Relaxed structures: As2Se3

In As2Se3, one As atom in 12 (3-fold site) was replaced by V, W or Ir. All runs used one cell of 30 atoms, in which the atoms and the lattice relaxed.

V substituting for As (3-fold site) in As2Se3 (C2/m), 1 in 12, spin-polarized, relaxed in r2SCAN+rVV10:
30
Lattice="6.8086 -5.5902 -0.0296 -6.8086 -5.5902 0.0296 0.8667 0 -9.4854" pbc="T T T"
Se 5.894 -5.59 -9.302
Se -0.959 -7.468 -9.192
Se -0.959 -3.712 -9.192
As 3.364 -5.59 -8.155
As -3.296 -7.421 -8.09
As -3.296 -3.76 -8.09
Se 1.156 -5.59 -6.86
Se 1.2 -9.437 -6.544
Se 1.2 -1.744 -6.544
Se -2.386 -5.59 -6.365
Se 4.333 -7.452 -6.338
Se 4.333 -3.728 -6.338
As 2.111 -7.489 -5.364
As 2.111 -3.692 -5.364
V -4.415 -5.59 -5.09
As -1.209 -7.447 -4.177
As 5.533 -5.59 -4.152
As -1.209 -3.733 -4.177
Se -3.521 -7.373 -3.372
Se -3.521 -3.807 -3.372
Se 3.327 -5.59 -3.197
Se -0.267 -9.288 -2.761
Se -0.229 -5.59 -2.8
Se -0.267 -1.893 -2.761
As 4.087 -7.391 -1.275
As -2.686 -5.59 -1.255
As 4.087 -3.79 -1.275
Se 1.747 -7.443 -0.299
Se -5.009 -5.59 -0.282
Se 1.747 -3.738 -0.299

V substituting for As (3-fold site) in As2Se3 (C2/m), 1 in 12, spin-polarized, relaxed in rVV10:
30
Lattice="6.7759 -5.7428 -0.1567 -6.7759 -5.7428 0.1567 1.0388 0 -9.6751" pbc="T T T"
Se 6.093 -5.743 -9.542
Se -0.744 -7.687 -9.309
Se -0.744 -3.798 -9.309
As 3.471 -5.743 -8.373
As -3.14 -7.632 -8.217
As -3.14 -3.853 -8.217
Se 1.212 -5.743 -7.059
Se 1.246 -9.728 -6.711
Se 1.246 -1.757 -6.711
Se 4.458 -7.659 -6.499
Se 4.458 -3.826 -6.499
Se -2.226 -5.743 -6.389
As 2.172 -7.698 -5.514
As 2.172 -3.788 -5.514
V -4.307 -5.743 -5.179
As 5.621 -5.743 -4.321
As -1.095 -7.649 -4.201
As -1.095 -3.836 -4.201
Se -3.485 -7.545 -3.4
Se 3.342 -5.743 -3.364
Se -3.485 -3.941 -3.4
Se -0.11 -5.743 -2.777
Se -0.169 -9.537 -2.737
Se -0.169 -1.948 -2.737
As 4.124 -7.586 -1.37
As 4.124 -3.9 -1.37
As -2.625 -5.743 -1.231
Se 1.695 -7.652 -0.364
Se 1.695 -3.834 -0.364
Se -5.015 -5.743 -0.25

W substituting for As (3-fold site) in As2Se3 (C2/m), 1 in 12, spin-polarized, relaxed in r2SCAN+rVV10:
30
Lattice="6.7914 -5.6019 -0.0294 -6.7914 -5.6019 0.0294 0.8623 0 -9.5027" pbc="T T T"
Se 5.855 -5.602 -9.306
Se -0.962 -7.482 -9.201
Se -0.962 -3.722 -9.201
As 3.347 -5.602 -8.196
As -3.287 -7.439 -8.096
As -3.287 -3.765 -8.096
Se 1.127 -5.602 -6.87
Se 1.179 -9.452 -6.539
Se 1.179 -1.752 -6.539
Se 4.321 -7.468 -6.372
Se -2.446 -5.602 -6.389
Se 4.321 -3.736 -6.372
As 2.097 -7.467 -5.389
As 2.097 -3.737 -5.389
W -4.47 -5.602 -5.004
As -1.126 -7.469 -4.168
As 5.529 -5.602 -4.172
As -1.126 -3.735 -4.168
Se -3.49 -7.385 -3.401
Se -3.49 -3.819 -3.401
Se 3.325 -5.602 -3.223
Se -0.237 -9.316 -2.774
Se -0.191 -5.602 -2.788
Se -0.237 -1.887 -2.774
As 4.056 -7.406 -1.26
As 4.056 -3.798 -1.26
As -2.698 -5.602 -1.247
Se 1.728 -7.442 -0.325
Se -5.003 -5.602 -0.298
Se 1.728 -3.762 -0.325

W substituting for As (3-fold site) in As2Se3 (C2/m), 1 in 12, spin-polarized, relaxed in rVV10 (doubtful):
30
Lattice="6.7086 -5.8631 -0.2297 -6.7086 -5.8631 0.2297 1.1312 0 -9.7365" pbc="T T T"
Se 6.176 -5.863 -9.628
Se -0.662 -7.879 -9.401
Se -0.662 -3.847 -9.401
As -3.033 -7.888 -8.419
As 3.624 -5.863 -8.37
As -3.033 -3.839 -8.419
Se 1.267 -5.863 -7.104
Se 1.277 -10.01 -6.649
Se 1.277 -1.716 -6.649
Se 4.459 -7.798 -6.53
Se 4.459 -3.928 -6.53
Se -2.111 -5.863 -6.439
As 2.15 -7.765 -5.578
As 2.15 -3.961 -5.578
W -4.114 -5.863 -5.233
As 5.575 -5.863 -4.431
As -0.978 -7.822 -4.119
As -0.978 -3.904 -4.119
Se -3.455 -7.647 -3.383
Se 3.33 -5.863 -3.409
Se -3.455 -4.079 -3.383
Se -0.162 -9.703 -2.705
Se -0.088 -5.863 -2.713
Se -0.162 -2.023 -2.705
As 4.163 -7.689 -1.442
As 4.163 -4.037 -1.442
As -2.603 -5.863 -1.304
Se 1.686 -7.789 -0.359
Se 1.686 -3.937 -0.359
Se -4.977 -5.863 -0.25

Ir substituting for As (3-fold site) in As2Se3 (C2/m), 1 in 12, relaxed in r2SCAN+rVV10:
30
Lattice="6.7713 -5.5802 -0.043 -6.7713 -5.5802 0.043 0.8815 0 -9.4868" pbc="T T T"
Se 5.838 -5.58 -9.314
Se -0.924 -7.452 -9.168
Se -0.924 -3.709 -9.168
As 3.266 -5.58 -8.193
As -3.288 -7.416 -8.046
As -3.288 -3.744 -8.046
Se 1.111 -5.58 -6.86
Se 1.263 -9.467 -6.472
Se 1.263 -1.693 -6.472
Se 4.341 -7.431 -6.382
Se -2.458 -5.58 -6.362
Se 4.341 -3.729 -6.382
As 2.157 -7.45 -5.316
As 2.157 -3.71 -5.316
Ir -4.398 -5.58 -4.98
As -1.094 -7.438 -4.203
As 5.555 -5.58 -4.176
As -1.094 -3.722 -4.203
Se -3.48 -7.338 -3.485
Se -3.48 -3.823 -3.485
Se 3.335 -5.58 -3.257
Se -0.243 -9.258 -2.765
Se -0.179 -5.58 -2.813
Se -0.243 -1.902 -2.765
As 4.014 -7.391 -1.245
As -2.693 -5.58 -1.202
As 4.014 -3.769 -1.245
Se 1.677 -7.411 -0.345
Se -5.001 -5.58 -0.291
Se 1.677 -3.75 -0.345

Ir substituting for As (3-fold site) in As2Se3 (C2/m), 1 in 12, relaxed in rVV10:
30
Lattice="6.7255 -5.7428 -0.1655 -6.7255 -5.7428 0.1655 1.0459 0 -9.6735" pbc="T T T"
Se 6.021 -5.743 -9.524
Se -0.692 -7.682 -9.3
Se -0.692 -3.804 -9.3
As 3.379 -5.743 -8.41
As -3.13 -7.638 -8.159
As -3.13 -3.848 -8.159
Se 1.145 -5.743 -7.051
Se 1.307 -9.747 -6.69
Se 1.307 -1.739 -6.69
Se 4.462 -7.646 -6.535
Se 4.462 -3.84 -6.535
Se -2.315 -5.743 -6.389
As 2.205 -7.665 -5.476
As 2.205 -3.821 -5.476
Ir -4.344 -5.743 -5.036
As 5.624 -5.743 -4.342
As -0.985 -7.654 -4.233
As -0.985 -3.832 -4.233
Se -3.438 -7.534 -3.49
Se -3.438 -3.951 -3.49
Se 3.331 -5.743 -3.414
Se -0.064 -5.743 -2.798
Se -0.149 -9.527 -2.747
Se -0.149 -1.959 -2.747
As 4.054 -7.605 -1.326
As 4.054 -3.88 -1.326
As -2.617 -5.743 -1.185
Se 1.629 -7.637 -0.4
Se 1.629 -3.849 -0.4
Se -4.998 -5.743 -0.239
